Relaxed structures: La6PS5

In La6PS5, a fraction x of the P atoms was replaced by As. Every composition used one cell of 24 atoms with 2 of these sites, and the atoms and the lattice relaxed.

La6PS5 (C2/m), relaxed in PBEsol (VASP):
{"group": "C2/m", "cell": {"a": 7.145, "b": 12.384, "c": 7.14, "beta": 109.5}, "sites": [["La", "4i", 0.249, 0, 0.7515], ["La", "8j", 0.2489, 0.1657, 0.249], ["P", "2a", 0, 0, 0], ["S", "2d", 0, 0.5, 0.5], ["S", "4g", 0, 0.333, 0], ["S", "4h", 0, 0.1662, 0.5]]}

La12AsPS10 (C2/m), relaxed in PBEsol (VASP):
{"group": "C2/m", "cell": {"a": 13.701, "b": 12.408, "c": 7.159, "beta": 100.01}, "sites": [["As", "2a", 0, 0, 0], ["La", "4i", 0.1241, 0.5, 0.8725], ["La", "4i", 0.1261, 0, 0.3801], ["La", "8j", 0.1243, 0.3345, 0.3753], ["La", "8j", 0.1265, 0.1687, 0.8739], ["P", "2d", 0, 0.5, 0.5], ["S", "4g", 0, 0.3333, 0], ["S", "4h", 0, 0.1673, 0.5], ["S", "4i", 0.2494, 0.5, 0.2471], ["S", "8j", 0.2492, 0.1653, 0.2511]]}

La6AsS5 (C2/m), relaxed in r2SCAN (VASP):
{"group": "C2/m", "cell": {"a": 7.273, "b": 12.601, "c": 7.27, "beta": 109.49}, "sites": [["As", "2a", 0, 0, 0], ["La", "4i", 0.2478, 0.5, 0.2516], ["La", "8j", 0.248, 0.3322, 0.7478], ["S", "2d", 0, 0.5, 0.5], ["S", "4g", 0, 0.333, 0], ["S", "4h", 0, 0.1651, 0.5]]}

La6AsS5 (C2/m), relaxed in PBEsol (VASP):
{"group": "C2/m", "cell": {"a": 7.174, "b": 12.432, "c": 7.171, "beta": 109.5}, "sites": [["As", "2a", 0, 0, 0], ["La", "4i", 0.2467, 0.5, 0.2521], ["La", "8j", 0.247, 0.3315, 0.747], ["S", "2d", 0, 0.5, 0.5], ["S", "4g", 0, 0.3329, 0], ["S", "4h", 0, 0.1644, 0.5]]}
